Relaxed structures: PbZnSSe

In PbZnSSe at 2 GPa, every Zn atom was replaced by Mg or Hg. Each began in the structure of PbZnSSe, and the atoms and the lattice relaxed at 2 GPa within its symmetry.

PbMgSSe (P3m1), at 2 GPa, relaxed in PBE (VASP):
{"group": "P3m1", "cell": {"a": 4.217, "c": 23.08}, "sites": [["Mg", "1b", "1/3", "2/3", 0.5109], ["Mg", "1c", "2/3", "1/3", 0.1767], ["Mg", "1c", "2/3", "1/3", 0.6561], ["Pb", "1a", 0, 0, 0.3407], ["Pb", "1a", 0, 0, 0.8208], ["Pb", "1b", "1/3", "2/3", 0.0077], ["S", "1a", 0, 0, 0.9489], ["S", "1c", "2/3", "1/3", 0.2835], ["S", "1c", "2/3", "1/3", 0.7632], ["Se", "1a", 0, 0, 0.4758], ["Se", "1b", "1/3", "2/3", 0.1421], ["Se", "1b", "1/3", "2/3", 0.6235]]}

PbHgSSe (P3m1), at 2 GPa, relaxed in PBE (VASP):
{"group": "P3m1", "cell": {"a": 4.362, "c": 23.273}, "sites": [["Hg", "1b", "1/3", "2/3", 0.5079], ["Hg", "1c", "2/3", "1/3", 0.1744], ["Hg", "1c", "2/3", "1/3", 0.6604], ["Pb", "1a", 0, 0, 0.3373], ["Pb", "1a", 0, 0, 0.8244], ["Pb", "1b", "1/3", "2/3", 0.0042], ["S", "1a", 0, 0, 0.951], ["S", "1c", "2/3", "1/3", 0.2865], ["S", "1c", "2/3", "1/3", 0.7731], ["Se", "1a", 0, 0, 0.4699], ["Se", "1b", "1/3", "2/3", 0.1366], ["Se", "1b", "1/3", "2/3", 0.6244]]}
